Relaxed structures: CuGaSe2

In CuGaSe2, one Ga atom in 8 was replaced by Zn, Cd or Pb. All runs used one cell of 32 atoms, in which the atoms and the lattice relaxed.

Zn substituting for Ga in CuGaSe2 (I-42d), 1 in 8, relaxed in LDA (GPAW):
{"group": "I-4", "cell": {"a": 7.778, "c": 22.086}, "sites": [["Cu", "4e", 0, 0, 0.2487], ["Cu", "4f", 0, 0.5, 0.5011], ["Cu", "8g", 0.2479, 0.7486, 0.625], ["Ga", "2b", 0, 0, 0.5], ["Ga", "2c", 0, 0.5, 0.25], ["Ga", "2d", 0, 0.5, 0.75], ["Ga", "8g", 0.2459, 0.7482, 0.8761], ["Se", "8g", 0.0047, 0.7569, 0.6882], ["Se", "8g", 0.005, 0.7543, 0.1867], ["Se", "8g", 0.0053, 0.2559, 0.4375], ["Se", "8g", 0.0063, 0.2533, 0.938], ["Zn", "2a", 0, 0, 0]]}

Cd substituting for Ga in CuGaSe2 (I-42d), 1 in 8, relaxed in LDA (GPAW):
{"group": "I-4", "cell": {"a": 7.806, "c": 22.241}, "sites": [["Cd", "2a", 0, 0, 0], ["Cu", "4e", 0, 0, 0.2457], ["Cu", "4f", 0, 0.5, 0.5003], ["Cu", "8g", 0.245, 0.7538, 0.6267], ["Ga", "2b", 0, 0, 0.5], ["Ga", "2c", 0, 0.5, 0.25], ["Ga", "2d", 0, 0.5, 0.75], ["Ga", "8g", 0.2447, 0.2511, 0.6252], ["Se", "8g", 0.0045, 0.7519, 0.1859], ["Se", "8g", 0.0045, 0.7604, 0.6905], ["Se", "8g", 0.0047, 0.2552, 0.4376], ["Se", "8g", 0.0072, 0.2667, 0.9332]]}

Pb substituting for Ga in CuGaSe2 (I-42d), 1 in 8, relaxed in LDA (GPAW):
{"group": "I-4", "cell": {"a": 7.862, "c": 22.297}, "sites": [["Cu", "4e", 0, 0, 0.2441], ["Cu", "4f", 0, 0.5, 0.003], ["Cu", "8g", 0.2451, 0.2459, 0.3726], ["Ga", "2b", 0, 0, 0.5], ["Ga", "2c", 0, 0.5, 0.25], ["Ga", "2d", 0, 0.5, 0.75], ["Ga", "8g", 0.241, 0.2456, 0.6277], ["Pb", "2a", 0, 0, 0], ["Se", "8g", 0.0029, 0.7504, 0.1858], ["Se", "8g", 0.0044, 0.2526, 0.437], ["Se", "8g", 0.0046, 0.2845, 0.9294], ["Se", "8g", 0.007, 0.762, 0.6921]]}
